Relaxed structures: C18H14O2Se2

Biaxial strain was applied to C18H14O2Se2 in the (001) plane. Positive strain is tensile. The atoms and the rest of the lattice relaxed, so that the only stress is the imposed one.

C18H14O2Se2 (P-1), relaxed in HSE06+D3 (VASP):
{"group": "P-1", "cell": {"a": 3.948, "b": 10.083, "c": 10.894, "alpha": 113.92, "beta": 93.08, "gamma": 91.52}, "sites": [["C", "2i", 0.0234, 0.4242, 0.4738], ["C", "2i", 0.0439, 0.8243, 0.7035], ["C", "2i", 0.0865, 0.0716, 0.8544], ["C", "2i", 0.0866, 0.9095, 0.2504], ["C", "2i", 0.0896, 0.6721, 0.6514], ["C", "2i", 0.1568, 0.9277, 0.8292], ["C", "2i", 0.1898, 0.6456, 0.1611], ["C", "2i", 0.2069, 0.7816, 0.2593], ["C", "2i", 0.3367, 0.5322, 0.1913], ["H", "2i", 0.0754, 0.6207, 0.0611], ["H", "2i", 0.1614, 0.3847, 0.5403], ["H", "2i", 0.1647, 0.1629, 0.9482], ["H", "2i", 0.2277, 0.6352, 0.7197], ["H", "2i", 0.2946, 0.8968, 0.9014], ["H", "2i", 0.33, 0.796, 0.356], ["H", "2i", 0.4438, 0.5686, 0.2968], ["O", "2i", 0.3508, 0.4047, 0.1133], ["Se", "2i", 0.1711, 0.0876, 0.3976]]}

C18H14O2Se2 (P-1), relaxed in r2SCAN+D4 (our DFT code):
{"group": "P-1", "cell": {"a": 3.884, "b": 10.064, "c": 10.82, "alpha": 113.78, "beta": 92.35, "gamma": 91.37}, "sites": [["C", "2i", 0.0234, 0.4245, 0.4739], ["C", "2i", 0.0433, 0.8235, 0.7039], ["C", "2i", 0.0866, 0.0715, 0.8548], ["C", "2i", 0.0874, 0.9086, 0.2506], ["C", "2i", 0.0898, 0.672, 0.6523], ["C", "2i", 0.1566, 0.9278, 0.8301], ["C", "2i", 0.188, 0.6439, 0.1606], ["C", "2i", 0.208, 0.7808, 0.2595], ["C", "2i", 0.3369, 0.5299, 0.19], ["H", "2i", 0.0701, 0.6199, 0.061], ["H", "2i", 0.1613, 0.3841, 0.5404], ["H", "2i", 0.164, 0.163, 0.9485], ["H", "2i", 0.2277, 0.6343, 0.7208], ["H", "2i", 0.2944, 0.8964, 0.9025], ["H", "2i", 0.3344, 0.7945, 0.3558], ["H", "2i", 0.4465, 0.5664, 0.2958], ["O", "2i", 0.3509, 0.4022, 0.1116], ["Se", "2i", 0.1729, 0.0877, 0.3987]]}

C18H14O2Se2 (P-1), -1.5% biaxial strain in the (001) plane, relaxed in HSE06+D3 (VASP):
{"group": "P-1", "cell": {"a": 3.888, "b": 9.942, "c": 10.992, "alpha": 112.87, "beta": 93.31, "gamma": 91.42}, "sites": [["C", "2i", 0.0245, 0.4238, 0.4737], ["C", "2i", 0.0376, 0.8229, 0.703], ["C", "2i", 0.0799, 0.0694, 0.8531], ["C", "2i", 0.085, 0.6699, 0.6505], ["C", "2i", 0.092, 0.9078, 0.2502], ["C", "2i", 0.1498, 0.9237, 0.8276], ["C", "2i", 0.1921, 0.642, 0.16], ["C", "2i", 0.2113, 0.777, 0.258], ["C", "2i", 0.3398, 0.5251, 0.1881], ["H", "2i", 0.0764, 0.6209, 0.0619], ["H", "2i", 0.1574, 0.1593, 0.9461], ["H", "2i", 0.1612, 0.3813, 0.5392], ["H", "2i", 0.2221, 0.6302, 0.7179], ["H", "2i", 0.2871, 0.8897, 0.8985], ["H", "2i", 0.3357, 0.7879, 0.3529], ["H", "2i", 0.4478, 0.5582, 0.2919], ["O", "2i", 0.3544, 0.398, 0.1101], ["Se", "2i", 0.1765, 0.0842, 0.3962]]}

C18H14O2Se2 (P-1), -1.5% biaxial strain in the (001) plane, relaxed in rVV10 (our DFT code):
{"group": "P-1", "cell": {"a": 3.809, "b": 9.954, "c": 10.818, "alpha": 112.55, "beta": 93.38, "gamma": 91.93}, "sites": [["C", "2i", 0.0226, 0.424, 0.4733], ["C", "2i", 0.0438, 0.8228, 0.7062], ["C", "2i", 0.0878, 0.0716, 0.8577], ["C", "2i", 0.0881, 0.9055, 0.2487], ["C", "2i", 0.0901, 0.6705, 0.6545], ["C", "2i", 0.1583, 0.9263, 0.8334], ["C", "2i", 0.197, 0.6399, 0.1579], ["C", "2i", 0.2101, 0.7759, 0.2582], ["C", "2i", 0.3465, 0.5236, 0.1879], ["H", "2i", 0.0842, 0.6189, 0.0569], ["H", "2i", 0.16, 0.3807, 0.5407], ["H", "2i", 0.1674, 0.1625, 0.9522], ["H", "2i", 0.228, 0.631, 0.7244], ["H", "2i", 0.2977, 0.8931, 0.907], ["H", "2i", 0.3329, 0.7871, 0.3561], ["H", "2i", 0.4515, 0.5572, 0.295], ["O", "2i", 0.3668, 0.3957, 0.1084], ["Se", "2i", 0.1762, 0.0851, 0.3995]]}

C18H14O2Se2 (P-1), -1.5% biaxial strain in the (001) plane, relaxed in r2SCAN+D3(BJ) (our DFT code):
{"group": "P-1", "cell": {"a": 3.801, "b": 9.876, "c": 10.877, "alpha": 112.35, "beta": 92.66, "gamma": 91.73}, "sites": [["C", "2i", 0.0244, 0.424, 0.4738], ["C", "2i", 0.036, 0.8221, 0.7042], ["C", "2i", 0.0826, 0.0697, 0.8542], ["C", "2i", 0.0837, 0.6695, 0.6522], ["C", "2i", 0.0911, 0.9063, 0.2502], ["C", "2i", 0.1507, 0.9238, 0.8295], ["C", "2i", 0.1909, 0.6396, 0.1592], ["C", "2i", 0.2104, 0.7752, 0.2582], ["C", "2i", 0.3408, 0.5218, 0.187], ["H", "2i", 0.0743, 0.6198, 0.0607], ["H", "2i", 0.1593, 0.3801, 0.5399], ["H", "2i", 0.1618, 0.1599, 0.947], ["H", "2i", 0.2195, 0.6287, 0.7203], ["H", "2i", 0.2893, 0.8887, 0.9007], ["H", "2i", 0.3362, 0.7849, 0.3534], ["H", "2i", 0.4484, 0.5546, 0.2918], ["O", "2i", 0.3585, 0.3948, 0.1084], ["Se", "2i", 0.1799, 0.0838, 0.3971]]}

C18H14O2Se2 (P-1), -1.5% biaxial strain in the (001) plane, relaxed in r2SCAN+D4 (our DFT code):
{"group": "P-1", "cell": {"a": 3.822, "b": 9.912, "c": 10.907, "alpha": 112.64, "beta": 92.72, "gamma": 91.43}, "sites": [["C", "2i", 0.0242, 0.4241, 0.4739], ["C", "2i", 0.0372, 0.8222, 0.7036], ["C", "2i", 0.0823, 0.0696, 0.8537], ["C", "2i", 0.0848, 0.6698, 0.6517], ["C", "2i", 0.0909, 0.9067, 0.2504], ["C", "2i", 0.1511, 0.924, 0.8288], ["C", "2i", 0.1905, 0.6402, 0.1595], ["C", "2i", 0.2099, 0.7759, 0.2583], ["C", "2i", 0.3392, 0.5228, 0.1875], ["H", "2i", 0.0742, 0.6199, 0.0611], ["H", "2i", 0.1597, 0.3806, 0.5399], ["H", "2i", 0.1607, 0.1598, 0.9465], ["H", "2i", 0.2209, 0.6294, 0.7196], ["H", "2i", 0.2892, 0.8894, 0.8999], ["H", "2i", 0.3352, 0.786, 0.3534], ["H", "2i", 0.4465, 0.556, 0.2921], ["O", "2i", 0.356, 0.3956, 0.1091], ["Se", "2i", 0.1785, 0.0841, 0.3971]]}

C18H14O2Se2 (P-1), +1.5% biaxial strain in the (001) plane, relaxed in HSE06+D3 (VASP):
{"group": "P-1", "cell": {"a": 4.007, "b": 10.246, "c": 10.806, "alpha": 115.13, "beta": 92.62, "gamma": 91.43}, "sites": [["C", "2i", 0.0232, 0.4248, 0.4739], ["C", "2i", 0.0479, 0.8253, 0.7036], ["C", "2i", 0.0861, 0.912, 0.2504], ["C", "2i", 0.0887, 0.0731, 0.8555], ["C", "2i", 0.0941, 0.6743, 0.6516], ["C", "2i", 0.1606, 0.9311, 0.8304], ["C", "2i", 0.1852, 0.6496, 0.1625], ["C", "2i", 0.2084, 0.7871, 0.2602], ["C", "2i", 0.334, 0.5399, 0.194], ["H", "2i", 0.063, 0.6207, 0.0622], ["H", "2i", 0.1652, 0.3886, 0.5408], ["H", "2i", 0.1657, 0.1657, 0.9503], ["H", "2i", 0.2354, 0.6403, 0.7203], ["H", "2i", 0.2986, 0.9035, 0.9038], ["H", "2i", 0.3381, 0.8053, 0.3572], ["H", "2i", 0.4494, 0.5803, 0.2997], ["O", "2i", 0.3408, 0.4115, 0.1167], ["Se", "2i", 0.1694, 0.0916, 0.3989]]}

C18H14O2Se2 (P-1), +1.5% biaxial strain in the (001) plane, relaxed in rVV10 (our DFT code):
{"group": "P-1", "cell": {"a": 3.925, "b": 10.257, "c": 10.646, "alpha": 114.79, "beta": 92.38, "gamma": 91.93}, "sites": [["C", "2i", 0.0217, 0.425, 0.4736], ["C", "2i", 0.053, 0.8252, 0.7065], ["C", "2i", 0.0842, 0.9095, 0.2489], ["C", "2i", 0.0941, 0.075, 0.8597], ["C", "2i", 0.0982, 0.6749, 0.6553], ["C", "2i", 0.1671, 0.9334, 0.8355], ["C", "2i", 0.1904, 0.647, 0.1602], ["C", "2i", 0.2098, 0.7857, 0.2598], ["C", "2i", 0.3423, 0.5379, 0.193], ["H", "2i", 0.0676, 0.6182, 0.0575], ["H", "2i", 0.1643, 0.388, 0.5421], ["H", "2i", 0.172, 0.1683, 0.956], ["H", "2i", 0.24, 0.6408, 0.7262], ["H", "2i", 0.3063, 0.9064, 0.9113], ["H", "2i", 0.3402, 0.8043, 0.3594], ["H", "2i", 0.4583, 0.5789, 0.3015], ["O", "2i", 0.3528, 0.4085, 0.1144], ["Se", "2i", 0.1692, 0.0922, 0.4023]]}

C18H14O2Se2 (P-1), +1.5% biaxial strain in the (001) plane, relaxed in r2SCAN+D3(BJ) (our DFT code):
{"group": "P-1", "cell": {"a": 3.917, "b": 10.177, "c": 10.708, "alpha": 114.57, "beta": 91.73, "gamma": 91.74}, "sites": [["C", "2i", 0.023, 0.4249, 0.4739], ["C", "2i", 0.0468, 0.8244, 0.7045], ["C", "2i", 0.0858, 0.9105, 0.2504], ["C", "2i", 0.0899, 0.073, 0.8563], ["C", "2i", 0.093, 0.6737, 0.653], ["C", "2i", 0.1607, 0.9308, 0.8317], ["C", "2i", 0.185, 0.6471, 0.1612], ["C", "2i", 0.2091, 0.7851, 0.2598], ["C", "2i", 0.3374, 0.5363, 0.1915], ["H", "2i", 0.0601, 0.6197, 0.0613], ["H", "2i", 0.1628, 0.3871, 0.5411], ["H", "2i", 0.1669, 0.1657, 0.9508], ["H", "2i", 0.2325, 0.6384, 0.7222], ["H", "2i", 0.2989, 0.902, 0.9052], ["H", "2i", 0.3414, 0.802, 0.3565], ["H", "2i", 0.4552, 0.576, 0.2975], ["O", "2i", 0.346, 0.4079, 0.1135], ["Se", "2i", 0.1706, 0.0909, 0.3998]]}

C18H14O2Se2 (P-1), +1.5% biaxial strain in the (001) plane, relaxed in r2SCAN+D4 (our DFT code):
{"group": "P-1", "cell": {"a": 3.939, "b": 10.215, "c": 10.752, "alpha": 114.86, "beta": 91.81, "gamma": 91.45}, "sites": [["C", "2i", 0.0232, 0.425, 0.4741], ["C", "2i", 0.0463, 0.8244, 0.7038], ["C", "2i", 0.0866, 0.9109, 0.2507], ["C", "2i", 0.0882, 0.0727, 0.8555], ["C", "2i", 0.0926, 0.674, 0.6524], ["C", "2i", 0.1592, 0.9308, 0.8308], ["C", "2i", 0.1844, 0.6478, 0.1616], ["C", "2i", 0.2091, 0.7857, 0.2599], ["C", "2i", 0.3351, 0.5371, 0.1918], ["H", "2i", 0.0598, 0.6201, 0.0619], ["H", "2i", 0.163, 0.3878, 0.5413], ["H", "2i", 0.1646, 0.1653, 0.95], ["H", "2i", 0.2319, 0.6389, 0.7213], ["H", "2i", 0.2967, 0.9022, 0.904], ["H", "2i", 0.3407, 0.8028, 0.3564], ["H", "2i", 0.4527, 0.577, 0.2975], ["O", "2i", 0.3424, 0.4086, 0.114], ["Se", "2i", 0.1707, 0.0912, 0.3999]]}

C18H14O2Se2 (P-1), +3% biaxial strain in the (001) plane, relaxed in HSE06+D3 (VASP):
{"group": "P-1", "cell": {"a": 4.066, "b": 10.398, "c": 10.725, "alpha": 116.26, "beta": 91.91, "gamma": 91.44}, "sites": [["C", "2i", 0.0234, 0.4253, 0.4742], ["C", "2i", 0.0478, 0.8262, 0.7036], ["C", "2i", 0.0872, 0.0743, 0.8562], ["C", "2i", 0.0891, 0.9143, 0.2505], ["C", "2i", 0.0943, 0.6762, 0.6518], ["C", "2i", 0.1604, 0.9341, 0.8311], ["C", "2i", 0.1827, 0.6535, 0.1637], ["C", "2i", 0.2141, 0.7921, 0.2603], ["C", "2i", 0.3353, 0.5469, 0.195], ["H", "2i", 0.05, 0.6212, 0.0643], ["H", "2i", 0.1631, 0.1681, 0.9518], ["H", "2i", 0.166, 0.3924, 0.542], ["H", "2i", 0.2358, 0.6448, 0.7211], ["H", "2i", 0.2983, 0.9094, 0.9053], ["H", "2i", 0.3528, 0.8137, 0.3565], ["H", "2i", 0.4636, 0.5907, 0.2994], ["O", "2i", 0.3327, 0.4178, 0.1188], ["Se", "2i", 0.1712, 0.0954, 0.3999]]}

C18H14O2Se2 (P-1), +3% biaxial strain in the (001) plane, relaxed in rVV10 (our DFT code):
{"group": "P-1", "cell": {"a": 3.983, "b": 10.408, "c": 10.58, "alpha": 115.94, "beta": 91.9, "gamma": 91.93}, "sites": [["C", "2i", 0.0216, 0.4255, 0.474], ["C", "2i", 0.0547, 0.8263, 0.7063], ["C", "2i", 0.0849, 0.9116, 0.2489], ["C", "2i", 0.0951, 0.0764, 0.8606], ["C", "2i", 0.0995, 0.677, 0.6555], ["C", "2i", 0.169, 0.9365, 0.8362], ["C", "2i", 0.1874, 0.6506, 0.1612], ["C", "2i", 0.2126, 0.7905, 0.2601], ["C", "2i", 0.3418, 0.5449, 0.1947], ["H", "2i", 0.0571, 0.6183, 0.0586], ["H", "2i", 0.1649, 0.3918, 0.5436], ["H", "2i", 0.1725, 0.1709, 0.9576], ["H", "2i", 0.2416, 0.6454, 0.727], ["H", "2i", 0.3084, 0.9123, 0.9129], ["H", "2i", 0.3492, 0.8125, 0.3596], ["H", "2i", 0.4663, 0.5895, 0.303], ["O", "2i", 0.3455, 0.4148, 0.117], ["Se", "2i", 0.1695, 0.0957, 0.4035]]}

C18H14O2Se2 (P-1), +3% biaxial strain in the (001) plane, relaxed in r2SCAN+D3(BJ) (our DFT code):
{"group": "P-1", "cell": {"a": 3.976, "b": 10.327, "c": 10.64, "alpha": 115.67, "beta": 91.11, "gamma": 91.75}, "sites": [["C", "2i", 0.0231, 0.4255, 0.4743], ["C", "2i", 0.0486, 0.8253, 0.7042], ["C", "2i", 0.0868, 0.9128, 0.2504], ["C", "2i", 0.0903, 0.0741, 0.8568], ["C", "2i", 0.0947, 0.6757, 0.653], ["C", "2i", 0.1624, 0.9335, 0.8321], ["C", "2i", 0.1822, 0.651, 0.1621], ["C", "2i", 0.2127, 0.79, 0.2598], ["C", "2i", 0.3376, 0.5433, 0.1926], ["H", "2i", 0.049, 0.6202, 0.0627], ["H", "2i", 0.1646, 0.3909, 0.5421], ["H", "2i", 0.1664, 0.1677, 0.9521], ["H", "2i", 0.235, 0.6429, 0.7225], ["H", "2i", 0.3007, 0.9075, 0.9063], ["H", "2i", 0.352, 0.8101, 0.356], ["H", "2i", 0.4656, 0.5864, 0.2976], ["O", "2i", 0.3384, 0.4143, 0.1155], ["Se", "2i", 0.1704, 0.0944, 0.4009]]}

C18H14O2Se2 (P-1), +3% biaxial strain in the (001) plane, relaxed in r2SCAN+D4 (our DFT code):
{"group": "P-1", "cell": {"a": 3.998, "b": 10.366, "c": 10.69, "alpha": 115.99, "beta": 91.25, "gamma": 91.46}, "sites": [["C", "2i", 0.0231, 0.4256, 0.4745], ["C", "2i", 0.0475, 0.8253, 0.7036], ["C", "2i", 0.088, 0.9131, 0.2507], ["C", "2i", 0.0881, 0.0739, 0.8562], ["C", "2i", 0.0936, 0.6759, 0.6524], ["C", "2i", 0.1602, 0.9337, 0.8313], ["C", "2i", 0.1819, 0.6516, 0.1625], ["C", "2i", 0.2127, 0.7906, 0.26], ["C", "2i", 0.3352, 0.544, 0.1929], ["H", "2i", 0.0494, 0.6206, 0.0633], ["H", "2i", 0.1636, 0.1676, 0.9515], ["H", "2i", 0.1638, 0.3916, 0.5425], ["H", "2i", 0.2332, 0.6435, 0.7219], ["H", "2i", 0.2976, 0.9079, 0.9053], ["H", "2i", 0.3511, 0.8108, 0.356], ["H", "2i", 0.4626, 0.5874, 0.2978], ["O", "2i", 0.3349, 0.4149, 0.1161], ["Se", "2i", 0.1709, 0.0947, 0.4009]]}

C18H14O2Se2 (P-1), +3% biaxial strain in the (001) plane, other dimensions held, relaxed in HSE06+D3 (VASP):
{"group": "P-1", "cell": {"a": 4.066, "b": 10.397, "c": 10.952, "alpha": 114.58, "beta": 93.1, "gamma": 91.42}, "sites": [["C", "2i", 0.0237, 0.4261, 0.4751], ["C", "2i", 0.0455, 0.8197, 0.6998], ["C", "2i", 0.0853, 0.9205, 0.2525], ["C", "2i", 0.0874, 0.062, 0.851], ["C", "2i", 0.0905, 0.6712, 0.6484], ["C", "2i", 0.1574, 0.9219, 0.8251], ["C", "2i", 0.1718, 0.6614, 0.1656], ["C", "2i", 0.205, 0.7963, 0.2607], ["C", "2i", 0.3199, 0.5524, 0.1961], ["H", "2i", 0.0413, 0.6323, 0.068], ["H", "2i", 0.1633, 0.1513, 0.9451], ["H", "2i", 0.1633, 0.3911, 0.5423], ["H", "2i", 0.2293, 0.6372, 0.7166], ["H", "2i", 0.2932, 0.8933, 0.8972], ["H", "2i", 0.3411, 0.8128, 0.3549], ["H", "2i", 0.4458, 0.5915, 0.2985], ["O", "2i", 0.3157, 0.4262, 0.1213], ["Se", "2i", 0.1694, 0.0955, 0.3998]]}

C18H14O2Se2 (P-1), +3% biaxial strain in the (001) plane, other dimensions held, relaxed in rVV10 (our DFT code):
{"group": "P-1", "cell": {"a": 3.983, "b": 10.408, "c": 10.784, "alpha": 114.33, "beta": 92.99, "gamma": 91.93}, "sites": [["C", "2i", 0.0225, 0.4263, 0.4748], ["C", "2i", 0.0531, 0.8203, 0.7025], ["C", "2i", 0.081, 0.9172, 0.2511], ["C", "2i", 0.0963, 0.065, 0.8552], ["C", "2i", 0.0972, 0.6724, 0.6519], ["C", "2i", 0.1673, 0.9253, 0.8303], ["C", "2i", 0.1747, 0.6577, 0.1637], ["C", "2i", 0.2043, 0.7942, 0.2607], ["C", "2i", 0.3275, 0.5499, 0.1961], ["H", "2i", 0.0422, 0.628, 0.0637], ["H", "2i", 0.1658, 0.3908, 0.5433], ["H", "2i", 0.1736, 0.1553, 0.951], ["H", "2i", 0.2388, 0.6385, 0.722], ["H", "2i", 0.305, 0.8976, 0.905], ["H", "2i", 0.3417, 0.8117, 0.3576], ["H", "2i", 0.4542, 0.5904, 0.3015], ["O", "2i", 0.3279, 0.4225, 0.1201], ["Se", "2i", 0.1682, 0.0956, 0.4034]]}

C18H14O2Se2 (P-1), +3% biaxial strain in the (001) plane, other dimensions held, relaxed in r2SCAN+D3(BJ) (our DFT code):
{"group": "P-1", "cell": {"a": 3.975, "b": 10.327, "c": 10.845, "alpha": 114.08, "beta": 92.26, "gamma": 91.73}, "sites": [["C", "2i", 0.0238, 0.4263, 0.475], ["C", "2i", 0.0467, 0.8193, 0.7006], ["C", "2i", 0.0836, 0.9185, 0.2525], ["C", "2i", 0.0911, 0.0626, 0.8518], ["C", "2i", 0.092, 0.6711, 0.6497], ["C", "2i", 0.1605, 0.9223, 0.8265], ["C", "2i", 0.1725, 0.6584, 0.1645], ["C", "2i", 0.2046, 0.794, 0.2606], ["C", "2i", 0.3237, 0.5488, 0.1946], ["H", "2i", 0.0408, 0.6304, 0.0667], ["H", "2i", 0.1645, 0.3899, 0.5421], ["H", "2i", 0.1678, 0.1522, 0.9457], ["H", "2i", 0.2314, 0.636, 0.7179], ["H", "2i", 0.2974, 0.8927, 0.8986], ["H", "2i", 0.3418, 0.8097, 0.3549], ["H", "2i", 0.4495, 0.5877, 0.2978], ["O", "2i", 0.323, 0.4225, 0.1192], ["Se", "2i", 0.1699, 0.0945, 0.4008]]}

C18H14O2Se2 (P-1), +3% biaxial strain in the (001) plane, other dimensions held, relaxed in r2SCAN+D4 (our DFT code):
{"group": "P-1", "cell": {"a": 3.997, "b": 10.366, "c": 10.878, "alpha": 114.38, "beta": 92.38, "gamma": 91.44}, "sites": [["C", "2i", 0.0236, 0.4264, 0.4753], ["C", "2i", 0.0459, 0.8194, 0.7], ["C", "2i", 0.0847, 0.919, 0.2528], ["C", "2i", 0.0896, 0.0625, 0.8512], ["C", "2i", 0.0911, 0.6714, 0.6492], ["C", "2i", 0.159, 0.9225, 0.8257], ["C", "2i", 0.1717, 0.6591, 0.1649], ["C", "2i", 0.205, 0.7947, 0.2608], ["C", "2i", 0.3219, 0.5497, 0.1949], ["H", "2i", 0.0397, 0.6308, 0.0674], ["H", "2i", 0.163, 0.3905, 0.5426], ["H", "2i", 0.1658, 0.1521, 0.9451], ["H", "2i", 0.2296, 0.6366, 0.7176], ["H", "2i", 0.2953, 0.8932, 0.8978], ["H", "2i", 0.3424, 0.8105, 0.3548], ["H", "2i", 0.4484, 0.5889, 0.2978], ["O", "2i", 0.3196, 0.4233, 0.1196], ["Se", "2i", 0.1706, 0.0949, 0.4009]]}
